Relaxed structures: MnP2O6

One point defect at a time was put into MnP2O6: O vacancy; P vacancy; O interstitial. The perfect cell has 27 atoms. Its lattice was held, and the atoms relaxed.

MnP2O6 (P-31m), spin-polarized, relaxed in PBEsol (GPAW):
{"group": "P-31m", "cell": {"a": 4.526, "c": 4.688}, "sites": [["Mn", "1a", 0, 0, 0], ["O", "6k", 0, 0.3751, 0.7037], ["P", "2d", "1/3", "2/3", 0.5]]}

A neutral O vacancy in MnP2O6 (P-31m), 27-atom cell, spin-polarized, relaxed in PBEsol (GPAW):
26
Lattice="-2.263 -3.9196 4.6878 4.526 0 4.6878 -2.263 3.9196 4.6878" pbc="T T T"
O -0.822 -1.467 3.309
O 1.681 -0.022 3.309
Mn 0.03 -0.051 4.749
O -1.44 -2.48 6.074
O 0.831 -1.439 6.118
O -1.698 -0.021 6.091
O 2.867 0.007 6.074
O 0.867 1.46 6.091
O -1.395 2.417 6.061
P -2.366 -1.364 7.007
P -2.261 1.284 7.024
P 2.364 1.368 7.007
P 0.019 2.6 7.024
P -0.027 -2.613 7.06
P 2.277 -1.283 7.06
O 1.398 -2.421 8.007
O -0.931 -1.524 8.016
O -2.877 -0.019 7.977
O 1.785 0.044 8.016
O -0.84 1.455 7.989
O 1.455 2.483 7.977
Mn -0.016 0.027 9.329
Mn 2.26 -3.914 9.371
O 0.818 -1.417 10.603
O -1.704 0.015 10.779
O 0.839 1.484 10.779

A neutral P vacancy in MnP2O6 (P-31m), 27-atom cell, spin-polarized, relaxed in PBEsol (GPAW):
{"group": "R32", "cell": {"a": 7.839, "c": 14.063}, "sites": [["Mn", "9e", 0, 0.3879, 0.5], ["O", "18f", 0.0599, 0.8601, 0.6161], ["O", "18f", 0.0805, 0.2049, 0.2448], ["O", "18f", 0.081, 0.8642, 0.9201], ["P", "6c", 0, 0, 0.3079], ["P", "9d", 0, 0.7054, 0]]}

A neutral O interstitial in MnP2O6 (P-31m), 27-atom cell, spin-polarized, relaxed in PBEsol (GPAW):
28
Lattice="-2.263 -3.9196 4.6878 4.526 0 4.6878 -2.263 3.9196 4.6878" pbc="T T T"
O -0.827 -1.188 3.14
O -0.827 1.239 3.14
O 1.745 0.026 3.227
Mn 0.028 0.026 4.672
Mn 4.337 0.026 4.672
O 2.704 0.026 5.926
O -1.396 -2.422 6.01
O 0.839 -1.464 5.994
O 0.839 1.515 5.994
O -1.396 2.473 6.01
O -1.79 0.026 6.284
P 0.034 -2.599 6.965
P -2.247 -1.418 7.028
P 2.244 -1.259 6.95
P 2.244 1.31 6.95
P -2.247 1.469 7.028
P 0.034 2.65 6.965
O 1.445 -2.407 7.914
O -0.799 -1.522 7.948
O 1.621 0.026 7.882
O -0.799 1.573 7.948
O 1.445 2.458 7.914
O -2.906 -0.68 8.38
O -2.906 0.731 8.38
Mn 0.02 0.026 9.327
O 0.863 -1.467 10.739
O -1.649 0.026 10.709
O 0.863 1.518 10.739
